Crystal record: Nd2FeCrO6 (P4/mmm)

Nd2FeCrO6 was built from Nd2FeCoO6 (P4/mmm; itself made from NdCoO3 by substitution) by replacing Co by Cr.

The geometry is from PBEsol (VASP, 520 eV cutoff) under symmetry constraints. Single-point runs followed with r2SCAN+rVV10 (VASP). Values from the machine-learned potential PET-OMat-S follow a separate relaxation.

Computing times, on virtual CPUs of a shared Intel Xeon server
Method | k-points | One run
PBEsol (VASP) | 8×8×4 | 2.7 min on 8 CPUs
r2SCAN+rVV10 (VASP) | 8×8×4 | 22 min on 4 CPUs
PET-OMat-S | n/a | under 1 s on 1 CPU
One run is the wall time to compute the 10-atom cell from scratch, at fixed geometry with those k-points, plus any analysis of its bands, orbitals and charges, which differs between methods.

A machine-learned potential finds that this structure, once disturbed, distorts and gains at least 150 meV per atom. PBEsol often misses the gap of magnetic compounds like this one. PBEsol: Without U the 4f levels lie too near the Fermi level. r2SCAN+rVV10: Without U the 4f levels lie too near the Fermi level. The density of states is a broadened average over interpolated bands, and can be 20% or more from the value at the Fermi level itself. The spins were started parallel, and another order may lie lower.

The crystal is tetragonal (P4/mmm). Its primitive cell in extended XYZ format, in Å:
10
Lattice="3.7637 0 0 0 3.7637 0 0 0 7.6296" pbc="T T T"
O 1.882 1.882 5.731
O 0 1.882 0
O 1.882 0 0
O 1.882 1.882 1.899
O 0 1.882 3.815
O 1.882 0 3.815
Fe 1.882 1.882 3.815
Cr 1.882 1.882 0
Nd 0 0 5.69
Nd 0 0 1.94

At 0 K, PET-OMat-S finds it unstable, with imaginary vibration at the zone centre (down to 101i cm⁻¹).

Property | Method and value
Formation energy (eV/atom) | PBEsol gives −2.547
Spin moment per atom (μB) | PBEsol gives 1.16, r2SCAN+rVV10 gives 1.36
Volume per atom (Å³) | PBEsol gives 10.81, PET-OMat-S gives 11.82
Density of states at E_F (states/eV per atom) | PBEsol gives 1.72, r2SCAN+rVV10 gives 1.21

It has no band gap in PBEsol, and the states at the Fermi level are mainly Nd f.